Relaxed structures: LuLaRu6Si4

Hydrostatic pressure was applied to LuLaRu6Si4. The atoms and the lattice relaxed at each pressure.

LuLaRu6Si4 (P6/mmm), unstable to distortion according to a learned potential, relaxed in PBE (GPAW):
{"group": "P6/mmm", "cell": {"a": 5.587, "c": 7.313}, "sites": [["La", "1b", 0, 0, 0.5], ["Lu", "1a", 0, 0, 0], ["Ru", "6i", 0, 0.5, 0.2469], ["Si", "2c", "1/3", "2/3", 0], ["Si", "2d", "1/3", "2/3", 0.5]]}

LuLaRu6Si4 (P6/mmm), at 1.5 GPa, relaxed in r2SCAN (VASP):
{"group": "P6/mmm", "cell": {"a": 5.557, "c": 7.214}, "sites": [["La", "1b", 0, 0, 0.5], ["Lu", "1a", 0, 0, 0], ["Ru", "6i", 0, 0.5, 0.2466], ["Si", "2c", "1/3", "2/3", 0], ["Si", "2d", "1/3", "2/3", 0.5]]}

LuLaRu6Si4 (P6/mmm), at 1.5 GPa, relaxed in PBEsol (VASP):
{"group": "P6/mmm", "cell": {"a": 5.502, "c": 7.238}, "sites": [["La", "1b", 0, 0, 0.5], ["Lu", "1a", 0, 0, 0], ["Ru", "6i", 0, 0.5, 0.2471], ["Si", "2c", "1/3", "2/3", 0], ["Si", "2d", "1/3", "2/3", 0.5]]}

LuLaRu6Si4 (P6/mmm), at 1.5 GPa, relaxed in PBE (SIESTA):
{"group": "P6/mmm", "cell": {"a": 5.572, "c": 7.322}, "sites": [["La", "1b", 0, 0, 0.5], ["Lu", "1a", 0, 0, 0], ["Ru", "6i", 0, 0.5, 0.247], ["Si", "2c", "1/3", "2/3", 0], ["Si", "2d", "1/3", "2/3", 0.5]]}

LuLaRu6Si4 (P6/mmm), at 3 GPa, relaxed in r2SCAN (VASP):
{"group": "P6/mmm", "cell": {"a": 5.541, "c": 7.201}, "sites": [["La", "1b", 0, 0, 0.5], ["Lu", "1a", 0, 0, 0], ["Ru", "6i", 0, 0.5, 0.2466], ["Si", "2c", "1/3", "2/3", 0], ["Si", "2d", "1/3", "2/3", 0.5]]}

LuLaRu6Si4 (P6/mmm), at 3 GPa, relaxed in PBE (SIESTA):
{"group": "P6/mmm", "cell": {"a": 5.555, "c": 7.307}, "sites": [["La", "1b", 0, 0, 0.5], ["Lu", "1a", 0, 0, 0], ["Ru", "6i", 0, 0.5, 0.247], ["Si", "2c", "1/3", "2/3", 0], ["Si", "2d", "1/3", "2/3", 0.5]]}

LuLaRu6Si4 (P6/mmm), at 4.5 GPa, relaxed in r2SCAN (VASP):
{"group": "P6/mmm", "cell": {"a": 5.526, "c": 7.189}, "sites": [["La", "1b", 0, 0, 0.5], ["Lu", "1a", 0, 0, 0], ["Ru", "6i", 0, 0.5, 0.2466], ["Si", "2c", "1/3", "2/3", 0], ["Si", "2d", "1/3", "2/3", 0.5]]}

LuLaRu6Si4 (P6/mmm), at 4.5 GPa, relaxed in PBEsol (VASP):
{"group": "P6/mmm", "cell": {"a": 5.473, "c": 7.212}, "sites": [["La", "1b", 0, 0, 0.5], ["Lu", "1a", 0, 0, 0], ["Ru", "6i", 0, 0.5, 0.2472], ["Si", "2c", "1/3", "2/3", 0], ["Si", "2d", "1/3", "2/3", 0.5]]}

LuLaRu6Si4 (P6/mmm), at 4.5 GPa, relaxed in PBE (GPAW):
{"group": "P6/mmm", "cell": {"a": 5.535, "c": 7.273}, "sites": [["La", "1b", 0, 0, 0.5], ["Lu", "1a", 0, 0, 0], ["Ru", "6i", 0, 0.5, 0.247], ["Si", "2c", "1/3", "2/3", 0], ["Si", "2d", "1/3", "2/3", 0.5]]}
